Relaxed structures: Nb3Al2C

In Nb3Al2C, one C atom in 4 was replaced by B, N or Si. All runs used one cell of 24 atoms, in which the atoms and the lattice relaxed.

Nb3Al2C (P4132), relaxed in N12 (VASP):
{"group": "P4_132", "cell": {"a": 7.021}, "sites": [["Al", "8c", 0.0689, 0.0689, 0.0689], ["C", "4a", 0.125, 0.625, 0.875], ["Nb", "12d", 0.0456, 0.875, 0.7044]]}

Nb3Al2C (P4132), relaxed in LDA (VASP):
{"group": "P4_132", "cell": {"a": 7.014}, "sites": [["Al", "8c", 0.0694, 0.0694, 0.0694], ["C", "4a", 0.125, 0.625, 0.875], ["Nb", "12d", 0.045, 0.875, 0.705]]}

Nb3Al2C (P4132), relaxed in r2SCAN+D3(BJ)+SOC (our DFT code):
{"group": "P4_132", "cell": {"a": 7.063}, "sites": [["Al", "8c", 0.0703, 0.0703, 0.0703], ["C", "4a", 0.125, 0.625, 0.875], ["Nb", "12d", 0.045, 0.875, 0.705]]}

B substituting for C in Nb3Al2C (P4132), 1 in 4, relaxed in r2SCAN (our DFT code):
{"group": "R32", "cell": {"a": 10.075, "c": 12.316}, "sites": [["Al", "6c", 0, 0, 0.3044], ["Al", "18f", 0.0451, 0.5925, 0.3982], ["B", "3a", 0, 0, 0], ["C", "9e", 0, 0.248, 0.5], ["Nb", "9d", 0, 0.4201, 0], ["Nb", "9e", 0, 0.8304, 0.5], ["Nb", "18f", 0.0562, 0.1966, 0.1154]]}

B substituting for C in Nb3Al2C (P4132), 1 in 4, relaxed in PBEsol (our DFT code):
{"group": "R32", "cell": {"a": 10.015, "c": 12.241}, "sites": [["Al", "6c", 0, 0, 0.3054], ["Al", "18f", 0.0444, 0.5911, 0.3979], ["B", "3a", 0, 0, 0], ["C", "9e", 0, 0.2478, 0.5], ["Nb", "9d", 0, 0.4201, 0], ["Nb", "9e", 0, 0.8304, 0.5], ["Nb", "18f", 0.0561, 0.1968, 0.1157]]}

B substituting for C in Nb3Al2C (P4132), 1 in 4, relaxed in N12 (VASP):
{"group": "R32", "cell": {"a": 9.972, "c": 12.202}, "sites": [["Al", "6c", 0, 0, 0.3059], ["Al", "18f", 0.0439, 0.5904, 0.3976], ["B", "3a", 0, 0, 0], ["C", "9e", 0, 0.2478, 0.5], ["Nb", "9d", 0, 0.421, 0], ["Nb", "9e", 0, 0.8297, 0.5], ["Nb", "18f", 0.0566, 0.1966, 0.1165]]}

B substituting for C in Nb3Al2C (P4132), 1 in 4, relaxed in r2SCAN+D3(BJ)+SOC (our DFT code):
{"group": "R32", "cell": {"a": 10.028, "c": 12.259}, "sites": [["Al", "6c", 0, 0, 0.3046], ["Al", "18f", 0.0449, 0.5922, 0.3981], ["B", "3a", 0, 0, 0], ["C", "9e", 0, 0.248, 0.5], ["Nb", "9d", 0, 0.4203, 0], ["Nb", "9e", 0, 0.8302, 0.5], ["Nb", "18f", 0.0563, 0.1964, 0.1155]]}

N substituting for C in Nb3Al2C (P4132), 1 in 4, relaxed in r2SCAN (our DFT code):
{"group": "R32", "cell": {"a": 10.007, "c": 12.277}, "sites": [["Al", "6c", 0, 0, 0.304], ["Al", "18f", 0.048, 0.5952, 0.3986], ["C", "9e", 0, 0.2515, 0.5], ["N", "3a", 0, 0, 0], ["Nb", "9d", 0, 0.4203, 0], ["Nb", "9e", 0, 0.83, 0.5], ["Nb", "18f", 0.0565, 0.1922, 0.1123]]}

N substituting for C in Nb3Al2C (P4132), 1 in 4, relaxed in PBEsol (our DFT code):
{"group": "R32", "cell": {"a": 9.946, "c": 12.207}, "sites": [["Al", "6c", 0, 0, 0.3051], ["Al", "18f", 0.0474, 0.594, 0.3983], ["C", "9e", 0, 0.2515, 0.5], ["N", "3a", 0, 0, 0], ["Nb", "9d", 0, 0.4199, 0], ["Nb", "9e", 0, 0.8301, 0.5], ["Nb", "18f", 0.0566, 0.192, 0.1123]]}

N substituting for C in Nb3Al2C (P4132), 1 in 4, relaxed in N12 (VASP):
{"group": "R32", "cell": {"a": 9.906, "c": 12.155}, "sites": [["Al", "6c", 0, 0, 0.3059], ["Al", "18f", 0.0468, 0.5928, 0.3981], ["C", "9e", 0, 0.2513, 0.5], ["N", "3a", 0, 0, 0], ["Nb", "9d", 0, 0.4205, 0], ["Nb", "9e", 0, 0.8292, 0.5], ["Nb", "18f", 0.057, 0.1924, 0.1131]]}

N substituting for C in Nb3Al2C (P4132), 1 in 4, relaxed in r2SCAN+D3(BJ)+SOC (our DFT code):
{"group": "R32", "cell": {"a": 9.96, "c": 12.219}, "sites": [["Al", "6c", 0, 0, 0.3042], ["Al", "18f", 0.0478, 0.5949, 0.3985], ["C", "9e", 0, 0.2515, 0.5], ["N", "3a", 0, 0, 0], ["Nb", "9d", 0, 0.4204, 0], ["Nb", "9e", 0, 0.8298, 0.5], ["Nb", "18f", 0.0566, 0.1921, 0.1124]]}

N substituting for C in Nb3Al2C (P4132), 1 in 4, relaxed in HSE06 (our DFT code):
{"group": "R32", "cell": {"a": 9.961, "c": 12.23}, "sites": [["Al", "6c", 0, 0, 0.3044], ["Al", "18f", 0.0478, 0.5948, 0.3985], ["C", "9e", 0, 0.2511, 0.5], ["N", "3a", 0, 0, 0], ["Nb", "9d", 0, 0.42, 0], ["Nb", "9e", 0, 0.8304, 0.5], ["Nb", "18f", 0.0559, 0.1919, 0.1123]]}

Si substituting for C in Nb3Al2C (P4132), 1 in 4, relaxed in r2SCAN (our DFT code):
{"group": "R32", "cell": {"a": 10.192, "c": 12.465}, "sites": [["Al", "6c", 0, 0, 0.3044], ["Al", "18f", 0.0434, 0.5911, 0.3978], ["C", "9e", 0, 0.2401, 0.5], ["Nb", "9d", 0, 0.4207, 0], ["Nb", "9e", 0, 0.8301, 0.5], ["Nb", "18f", 0.0553, 0.2064, 0.1244], ["Si", "3a", 0, 0, 0]]}

Si substituting for C in Nb3Al2C (P4132), 1 in 4, relaxed in PBEsol (our DFT code):
{"group": "R32", "cell": {"a": 10.136, "c": 12.385}, "sites": [["Al", "6c", 0, 0, 0.3055], ["Al", "18f", 0.0424, 0.5895, 0.3973], ["C", "9e", 0, 0.2398, 0.5], ["Nb", "9d", 0, 0.4207, 0], ["Nb", "9e", 0, 0.8301, 0.5], ["Nb", "18f", 0.0552, 0.2065, 0.1249], ["Si", "3a", 0, 0, 0]]}

Si substituting for C in Nb3Al2C (P4132), 1 in 4, relaxed in N12 (VASP):
{"group": "R32", "cell": {"a": 10.077, "c": 12.36}, "sites": [["Al", "6c", 0, 0, 0.3066], ["Al", "18f", 0.0413, 0.5888, 0.397], ["C", "9e", 0, 0.2402, 0.5], ["Nb", "9d", 0, 0.4219, 0], ["Nb", "9e", 0, 0.8296, 0.5], ["Nb", "18f", 0.0545, 0.2054, 0.1254], ["Si", "3a", 0, 0, 0]]}

Si substituting for C in Nb3Al2C (P4132), 1 in 4, relaxed in LDA (VASP):
{"group": "R32", "cell": {"a": 10.082, "c": 12.311}, "sites": [["Al", "6c", 0, 0, 0.3057], ["Al", "18f", 0.0422, 0.5893, 0.3973], ["C", "9e", 0, 0.2397, 0.5], ["Nb", "9d", 0, 0.4208, 0], ["Nb", "9e", 0, 0.8299, 0.5], ["Nb", "18f", 0.0551, 0.2063, 0.1252], ["Si", "3a", 0, 0, 0]]}

Si substituting for C in Nb3Al2C (P4132), 1 in 4, relaxed in r2SCAN+D3(BJ)+SOC (our DFT code):
{"group": "R32", "cell": {"a": 10.143, "c": 12.41}, "sites": [["Al", "6c", 0, 0, 0.3048], ["Al", "18f", 0.0431, 0.5907, 0.3977], ["C", "9e", 0, 0.2401, 0.5], ["Nb", "9d", 0, 0.4209, 0], ["Nb", "9e", 0, 0.8299, 0.5], ["Nb", "18f", 0.0553, 0.2059, 0.1246], ["Si", "3a", 0, 0, 0]]}
